Relaxed structures: BaPtIrGe2

In BaPtIrGe2, every Ir atom was replaced by Cu, Zn or Au. Each began in the structure of BaPtIrGe2, and the atoms and the lattice relaxed within its symmetry.

BaPtIrGe2 (I-4m2), relaxed in r2SCAN (our DFT code):
{"group": "I-4m2", "cell": {"a": 4.097, "c": 13.107}, "sites": [["Ba", "2a", 0, 0, 0], ["Ge", "4e", 0, 0, 0.3561], ["Ir", "2c", 0, 0.5, 0.25], ["Pt", "2d", 0, 0.5, 0.75]]}

BaPtIrGe2 (I-4m2), relaxed in optPBE-vdW (VASP):
{"group": "I-4m2", "cell": {"a": 4.16, "c": 12.957}, "sites": [["Ba", "2a", 0, 0, 0], ["Ge", "4e", 0, 0, 0.359], ["Ir", "2c", 0, 0.5, 0.25], ["Pt", "2d", 0, 0.5, 0.75]]}

BaPtIrGe2 (I-4m2), relaxed in LDA (GPAW):
{"group": "I-4m2", "cell": {"a": 4.044, "c": 12.661}, "sites": [["Ba", "2a", 0, 0, 0], ["Ge", "4e", 0, 0, 0.3603], ["Ir", "2c", 0, 0.5, 0.25], ["Pt", "2d", 0, 0.5, 0.75]]}

BaPtIrGe2 (I-4m2), relaxed in r2SCAN+SOC (our DFT code):
{"group": "I-4m2", "cell": {"a": 4.096, "c": 13.084}, "sites": [["Ba", "2a", 0, 0, 0], ["Ge", "4e", 0, 0, 0.3564], ["Ir", "2c", 0, 0.5, 0.25], ["Pt", "2d", 0, 0.5, 0.75]]}

BaPtIrGe2 (I-4m2), relaxed in HSE03+SOC (our DFT code):
{"group": "I-4m2", "cell": {"a": 4.089, "c": 13.009}, "sites": [["Ba", "2a", 0, 0, 0], ["Ge", "4e", 0, 0, 0.357], ["Ir", "2c", 0, 0.5, 0.25], ["Pt", "2d", 0, 0.5, 0.75]]}

BaPtIrGe2 (I-4m2), relaxed in HSE06 (our DFT code):
{"group": "I-4m2", "cell": {"a": 4.085, "c": 13.038}, "sites": [["Ba", "2a", 0, 0, 0], ["Ge", "4e", 0, 0, 0.3565], ["Ir", "2c", 0, 0.5, 0.25], ["Pt", "2d", 0, 0.5, 0.75]]}

BaPtCuGe2 (I-4m2), unstable to distortion according to a learned potential, relaxed in PBEsol (our DFT code):
{"group": "I-4m2", "cell": {"a": 4.343, "c": 10.931}, "sites": [["Ba", "2a", 0, 0, 0], ["Cu", "2c", 0, 0.5, 0.25], ["Ge", "4e", 0, 0, 0.3611], ["Pt", "2d", 0, 0.5, 0.75]]}

BaPtCuGe2 (I-4m2), unstable to distortion according to a learned potential, relaxed in optPBE-vdW (VASP):
{"group": "I-4m2", "cell": {"a": 4.45, "c": 11.147}, "sites": [["Ba", "2a", 0, 0, 0], ["Cu", "2c", 0, 0.5, 0.25], ["Ge", "4e", 0, 0, 0.3591], ["Pt", "2d", 0, 0.5, 0.75]]}

BaPtCuGe2 (I-4m2), unstable to distortion according to a learned potential, relaxed in LDA (GPAW):
{"group": "I-4m2", "cell": {"a": 4.308, "c": 10.857}, "sites": [["Ba", "2a", 0, 0, 0], ["Cu", "2c", 0, 0.5, 0.25], ["Ge", "4e", 0, 0, 0.3608], ["Pt", "2d", 0, 0.5, 0.75]]}

BaPtCuGe2 (I-4m2), unstable to distortion according to a learned potential, relaxed in r2SCAN+SOC (our DFT code):
{"group": "I-4m2", "cell": {"a": 4.341, "c": 11.446}, "sites": [["Ba", "2a", 0, 0, 0], ["Cu", "2c", 0, 0.5, 0.25], ["Ge", "4e", 0, 0, 0.3553], ["Pt", "2d", 0, 0.5, 0.75]]}

BaPtCuGe2 (I-4m2), unstable to distortion according to a learned potential, relaxed in HSE03+SOC (our DFT code):
{"group": "I-4m2", "cell": {"a": 4.397, "c": 11.052}, "sites": [["Ba", "2a", 0, 0, 0], ["Cu", "2c", 0, 0.5, 0.25], ["Ge", "4e", 0, 0, 0.3585], ["Pt", "2d", 0, 0.5, 0.75]]}

BaPtCuGe2 (I-4m2), unstable to distortion according to a learned potential, relaxed in HSE06 (our DFT code):
{"group": "I-4m2", "cell": {"a": 4.407, "c": 10.941}, "sites": [["Ba", "2a", 0, 0, 0], ["Cu", "2c", 0, 0.5, 0.25], ["Ge", "4e", 0, 0, 0.3595], ["Pt", "2d", 0, 0.5, 0.75]]}

BaPtZnGe2 (I-4m2), unstable to distortion according to a learned potential, relaxed in PBEsol (our DFT code):
{"group": "I-4m2", "cell": {"a": 4.377, "c": 10.824}, "sites": [["Ba", "2a", 0, 0, 0], ["Ge", "4e", 0, 0, 0.3715], ["Pt", "2d", 0, 0.5, 0.75], ["Zn", "2c", 0, 0.5, 0.25]]}

BaPtZnGe2 (I-4m2), unstable to distortion according to a learned potential, relaxed in optPBE-vdW (VASP):
{"group": "I-4m2", "cell": {"a": 4.487, "c": 11.069}, "sites": [["Ba", "2a", 0, 0, 0], ["Ge", "4e", 0, 0, 0.3697], ["Pt", "2d", 0, 0.5, 0.75], ["Zn", "2c", 0, 0.5, 0.25]]}

BaPtZnGe2 (I-4m2), unstable to distortion according to a learned potential, relaxed in LDA (GPAW):
{"group": "I-4m2", "cell": {"a": 4.34, "c": 10.737}, "sites": [["Ba", "2a", 0, 0, 0], ["Ge", "4e", 0, 0, 0.3711], ["Pt", "2d", 0, 0.5, 0.75], ["Zn", "2c", 0, 0.5, 0.25]]}

BaPtZnGe2 (I-4m2), unstable to distortion according to a learned potential, relaxed in r2SCAN+SOC (our DFT code):
{"group": "I-4m2", "cell": {"a": 4.401, "c": 11.101}, "sites": [["Ba", "2a", 0, 0, 0], ["Ge", "4e", 0, 0, 0.3674], ["Pt", "2d", 0, 0.5, 0.75], ["Zn", "2c", 0, 0.5, 0.25]]}

BaPtZnGe2 (I-4m2), unstable to distortion according to a learned potential, relaxed in HSE03+SOC (our DFT code):
{"group": "I-4m2", "cell": {"a": 4.418, "c": 10.966}, "sites": [["Ba", "2a", 0, 0, 0], ["Ge", "4e", 0, 0, 0.371], ["Pt", "2d", 0, 0.5, 0.75], ["Zn", "2c", 0, 0.5, 0.25]]}

BaPtZnGe2 (I-4m2), unstable to distortion according to a learned potential, relaxed in HSE06 (our DFT code):
{"group": "I-4m2", "cell": {"a": 4.421, "c": 10.917}, "sites": [["Ba", "2a", 0, 0, 0], ["Ge", "4e", 0, 0, 0.3715], ["Pt", "2d", 0, 0.5, 0.75], ["Zn", "2c", 0, 0.5, 0.25]]}

BaPtAuGe2 (I-4m2), unstable to distortion according to a learned potential, relaxed in PBEsol (our DFT code):
{"group": "I-4m2", "cell": {"a": 4.527, "c": 10.602}, "sites": [["Au", "2c", 0, 0.5, 0.25], ["Ba", "2a", 0, 0, 0], ["Ge", "4e", 0, 0, 0.366], ["Pt", "2d", 0, 0.5, 0.75]]}

BaPtAuGe2 (I-4m2), unstable to distortion according to a learned potential, relaxed in optPBE-vdW (VASP):
{"group": "I-4m2", "cell": {"a": 4.655, "c": 10.765}, "sites": [["Au", "2c", 0, 0.5, 0.25], ["Ba", "2a", 0, 0, 0], ["Ge", "4e", 0, 0, 0.3636], ["Pt", "2d", 0, 0.5, 0.75]]}

BaPtAuGe2 (I-4m2), unstable to distortion according to a learned potential, relaxed in LDA (GPAW):
{"group": "I-4m2", "cell": {"a": 4.501, "c": 10.479}, "sites": [["Au", "2c", 0, 0.5, 0.25], ["Ba", "2a", 0, 0, 0], ["Ge", "4e", 0, 0, 0.3667], ["Pt", "2d", 0, 0.5, 0.75]]}

BaPtAuGe2 (I-4m2), unstable to distortion according to a learned potential, relaxed in r2SCAN+SOC (our DFT code):
{"group": "I-4m2", "cell": {"a": 4.545, "c": 10.909}, "sites": [["Au", "2c", 0, 0.5, 0.25], ["Ba", "2a", 0, 0, 0], ["Ge", "4e", 0, 0, 0.3617], ["Pt", "2d", 0, 0.5, 0.75]]}

BaPtAuGe2 (I-4m2), unstable to distortion according to a learned potential, relaxed in HSE03+SOC (our DFT code):
{"group": "I-4m2", "cell": {"a": 4.565, "c": 10.744}, "sites": [["Au", "2c", 0, 0.5, 0.25], ["Ba", "2a", 0, 0, 0], ["Ge", "4e", 0, 0, 0.363], ["Pt", "2d", 0, 0.5, 0.75]]}

BaPtAuGe2 (I-4m2), unstable to distortion according to a learned potential, relaxed in HSE06 (our DFT code):
{"group": "I-4m2", "cell": {"a": 4.575, "c": 10.686}, "sites": [["Au", "2c", 0, 0.5, 0.25], ["Ba", "2a", 0, 0, 0], ["Ge", "4e", 0, 0, 0.3636], ["Pt", "2d", 0, 0.5, 0.75]]}
